Computed properties of SrMgIrO6 (P312)

The starting structure is a calculated one from the Alexandria database (agm005080081).

The geometry is from r2SCAN (our DFT code, 500 eV cutoff) under symmetry constraints. Single-point runs followed with the hybrid HSE06 (our DFT code). Values from PBEsol (our DFT code) and the machine-learned potential MACE-MPA-0 follow a separate relaxation.

Computing times, on virtual CPUs of a shared AMD EPYC server
Method | k-points | One run
r2SCAN (our DFT code) | 7×7×6 | 59 s on 1 CPU
r2SCAN (VASP) | 7×7×6 | not given
PBEsol (our DFT code) | 7×7×6 | 34 s on 1 CPU
rMS-RPBEl (VASP) | 7×7×6 | not given
r2SCAN (our DFT code, second run) | 7×7×6 | 45 s on 1 CPU
HSE06 (our DFT code) | 7×7×6 | 88 s on 4 CPUs
MACE-MPA-0 | n/a | under 1 s on 1 CPU
One run is the wall time to compute the 9-atom cell from scratch, at fixed geometry with those k-points, plus any analysis of its bands, orbitals and charges, which differs between methods.

HSE06 tends to make a metal's bands too wide and its moments too large, so a GGA is often nearer to measurement. The density of states is a broadened average over interpolated bands, and can be 20% or more from the value at the Fermi level itself.

{"space_group": "P312 (No. 149)", "abc_angstrom": [5.207, 5.207, 5.294], "angles": [90, 90, 120], "sites": [["O", "6l", 0.6396, 0.0262, 0.2995], ["Mg", "1d", 0.3333, 0.6667, 0.5], ["Sr", "1a", 0, 0, 0], ["Ir", "1f", 0.6667, 0.3333, 0.5]]}

Property | r2SCAN | HSE06 | PBEsol | MACE-MPA-0
Formation energy (eV/atom) | −1.621 | n/a | −1.562 | −1.684
Volume per atom (Å³) | 13.81 | n/a | 13.72 | 14.50
Bulk modulus (GPa) | n/a | n/a | 83 | 77
Density of states at E_F (states/eV per atom) | 0.60 | 0.38 | 0.59 | n/a
Shear modulus (GPa) | n/a | n/a | 34 | 28
Debye temperature from elasticity (K) | n/a | n/a | 349 | 322
Highest phonon at Γ (cm⁻¹) | n/a | n/a | 754 | 693

It has no band gap in r2SCAN, and the states at the Fermi level are mainly O p and Ir d. It has none in HSE06 either.

At 0 K, PBEsol finds no imaginary vibration at the zone centre.